Relaxed structures: Ba6SiGeI4

Films of Ba6SiGeI4 with (010) faces were cut to different thicknesses. Each has the bulk's composition, and bare surfaces. Indices refer to the conventional cell of the ordered crystal (Fdd2). The in-plane lattice was held at the bulk's, and all atoms relaxed.

The (010) surface of Ba6SiGeI4 (Fdd2), 3.6 Å film, relaxed in PBE (GPAW):
12
Lattice="15.7906 0 0 -3.3061 9.6686 0 0 0 13.5776" pbc="T T F"
Ba 5.58 6.729 6.262
Ba 2.643 1.272 6.486
Ba 11.284 4.213 6.503
I 10.229 0.798 6.789
I -0.768 2.437 6.789
Si 3.892 4.031 6.789
Ge 8.584 5.635 6.789
I 13.257 7.233 6.789
I 2.262 8.873 6.789
Ba 1.216 5.447 7.092
Ba 9.848 8.413 7.075
Ba 6.878 2.931 7.316

The (010) surface of Ba6SiGeI4 (Fdd2), 7.1 Å film, relaxed in PBE (GPAW):
24
Lattice="15.7906 0 0 -3.3061 9.6686 0 0 0 17.1418" pbc="T T F"
I 14.929 2.265 6.62
I -2.442 7.409 6.617
I 10.169 0.713 6.764
Ba 2.556 1.205 6.837
Ba 9.931 8.476 6.814
I 2.315 8.957 6.781
Ba 6.908 2.866 6.858
Ba 5.553 6.795 6.868
Si 3.902 3.976 7.037
Ba 11.49 4.17 6.987
Ba 1.015 5.491 6.987
Ge 8.581 5.688 7.017
Si 11.797 3.976 10.105
Ge 0.686 5.688 10.125
Ba 3.595 4.17 10.155
Ba 8.91 5.491 10.154
Ba 10.452 1.205 10.304
Ba 14.803 2.866 10.284
Ba 13.448 6.795 10.274
Ba 2.036 8.476 10.327
I 2.274 0.713 10.377
I 10.211 8.957 10.361
I 7.033 2.265 10.522
I 5.453 7.409 10.524

The (010) surface of Ba6SiGeI4 (Fdd2), 10.7 Å film, relaxed in PBE (GPAW):
36
Lattice="15.7906 0 0 -3.3061 9.6686 0 0 0 20.7059" pbc="T T F"
I 10.189 0.702 6.728
I 14.917 2.292 6.681
I -2.431 7.377 6.679
I 2.298 8.965 6.722
Ba 2.57 1.233 6.784
Ba 6.896 2.872 6.751
Ba 5.566 6.789 6.755
Ba 9.92 8.447 6.777
Si 3.878 4.007 7.015
Ge 8.606 5.657 7.006
Ba 11.483 4.112 7.142
Ba 1.019 5.548 7.129
Ba 3.668 4.171 10.181
Ba 8.83 5.491 10.193
Ba 13.44 6.841 10.348
I 2.228 0.762 10.353
I 6.948 2.376 10.353
Ba 14.815 2.82 10.358
Si 11.789 4.031 10.353
Ge 0.693 5.636 10.353
I 5.537 7.293 10.353
I 10.254 8.906 10.353
Ba 10.343 1.066 10.513
Ba 2.148 8.617 10.525
Ba 11.596 3.78 13.564
Ba 0.897 5.906 13.577
Ge 10.268 0.797 13.699
Si 2.214 8.876 13.691
Ba 2.787 0.599 13.922
Ba 9.709 9.064 13.929
Ba 7.211 1.952 13.955
I -0.711 2.348 14.027
I 4.001 3.988 13.984
I 8.486 5.684 13.978
I 13.197 7.321 14.025
Ba 5.252 7.709 13.951
